Computed properties of KAgF2 (P63/mmc)

KAgF2 was derived from NaAgF2 (P63/mmc) by replacing Na by K.

Structure relaxed by r2SCAN in our DFT code. Also run on that structure: G0W0@HSE06 (VASP). Relaxed separately: PBEsol (VASP) and the machine-learned potential PET-MAD-S 1.6.

Computing times, on virtual CPUs of a shared AMD EPYC server
Method | k-points | One run
r2SCAN (our DFT code) | 8×8×2 | 21 s on 1 CPU
PBEsol (VASP) | 8×8×2 | not given
r2SCAN+D4 (our DFT code) | 8×8×2 | 12 s on 1 CPU
DD-RSH-CAM (VASP) | 4×4×1 | not given
HSE06 (VASP) | 6×6×2 | not given
G0W0@HSE06 (VASP) | 6×6×1 | not given
evGW0@r2SCAN (VASP) | 6×6×1 | not given
G0W0+BSE (VASP) | 9×9×2 | not given
PET-MAD-S 1.6 | n/a | under 1 s on 1 CPU
One run is the wall time to compute the 8-atom cell from scratch, at fixed geometry with those k-points, plus any analysis of its bands, orbitals and charges, which differs between methods. One run of DD-RSH-CAM (VASP) leaves out the run for its permittivity. Semilocal runs correct the energies, forces and stresses of HSE06 (VASP) for a coarse k-mesh, and a single run's time leaves them out. The time of a method with +BSE in its name includes its semilocal bands and screening, but not the run whose gap it borrows.

The G0W0@HSE06 gap is rough, as its basis and k-mesh aren't fully converged.

{"space_group": "P63/mmc (No. 194)", "abc_angstrom": [3.521, 3.521, 12.225], "angles": [90, 90, 120], "sites": [["F", "4f", 0.6667, 0.3333, 0.1303], ["K", "2a", 0, 0, 0], ["Ag", "2c", 0.3333, 0.6667, 0.25]]}

K has 6 F at 2.58 Å; Ag has 6 F at 2.50 Å.

Property | r2SCAN | G0W0@HSE06 | PBEsol | PET-MAD-S 1.6
Band gap (eV) | 2.10 | 5.22 | 1.45 | n/a
Formation energy (eV/atom) | −2.007 | n/a | −1.759 | −2.027
Volume per atom (Å³) | 16.40 | n/a | 16.18 | 16.48
Mean static permittivity | 7.6 | n/a | 8.8 | n/a
Bulk modulus (GPa) | n/a | n/a | 51 | 51
Harmonic-mean electron mass (m_e) | 0.575 | n/a | 0.544 | n/a
Harmonic-mean hole mass (m_e) | 5.68 | n/a | 5.35 | n/a

In r2SCAN the gap is indirect; the valence edge is mainly Ag d and F p; the conduction edge is mainly Ag s and K s. The self-consistent evGW0@r2SCAN in the program VASP gives a band gap of 4.94 eV. HLE16 in the program VASP disagrees on the harmonic-mean electron mass, giving 0.794 m_e. The hybrid DD-RSH-CAM in the program VASP disagrees on the band gap, giving 6.92 eV. Excitons were added by the Bethe-Salpeter equation (G0W0+BSE, in VASP), on r2SCAN bands moved rigidly to the gap of G0W0@HSE06. In tests, such excitons' binding energies lay 10 to 90% above those of published calculations. The ions are held still. In a polar crystal their screening weakens the real binding, at times severalfold if it is well under 1 eV. The equation's k-mesh and limited bands can put its refractive index 5% off, or 10% near the absorption edge. Too narrow a borrowed gap puts the excitons too low by as much, and an index too high. In G0W0+BSE, the lowest direct exciton's binding energy is 1.75 eV and the mean refractive index at 589 nm is 1.56. The binding energy counts from the smallest direct gap, and that exciton is dark or weak.

At 0 K, r2SCAN finds no imaginary vibration at the zone centre.